InGa2Sb2Bi (P3m1)

The starting structure is that of GaSb (F-43m), with 1/3 of the Ga replaced by In and 1/3 of the Sb replaced by Bi in one ordered arrangement.

How was it computed?
PBEsol: plane-wave DFT (VASP), gave the structure
PET-OMAD-S: machine-learned potential, relaxed for itself

Computing times, on virtual CPUs of a shared server
Method | k-points | One run
PBEsol (VASP) | 10×10×4 | 3.1 min on 1 CPU
PET-OMAD-S | n/a | under 1 s on 1 CPU
One run is the wall time to compute the 6-atom cell from scratch, at fixed geometry with those k-points, plus any analysis of its bands, orbitals and charges, which differs between methods.

The density of states is a broadened average over interpolated bands, and can be 20% or more from the value at the Fermi level itself. The orbitals' densities at the program's own Fermi level add up to more than the PBEsol density of states. Two such values in three are over 10% too low, and some by half.

What does the calculation predict?
Method | Formation energy (eV/atom) | Volume per atom (Å³) | Bulk modulus (GPa) | Density of states at E_F (states/eV per atom)
PBEsol | −0.036 | 31.61 | n/a | 0.04
PET-OMAD-S | −0.038 | 31.57 | 43 | n/a

It has no band gap in PBEsol.

What is known of its stability?
At 0 K, PET-OMAD-S finds no imaginary vibration in a supercell of 24 atoms.

Where are the atoms?
The crystal is trigonal, P3m1 (No. 156), with a = 4.471 Å, c = 10.954 Å. Its sites are Ga 1a (0, 0, 0.0105), 1b (1/3, 2/3, 0.3271); In 1c (2/3, 1/3, 0.6632); Sb 1b (1/3, 2/3, 0.5691), 1a (0, 0, 0.2527); Bi 1c (2/3, 1/3, 0.9274).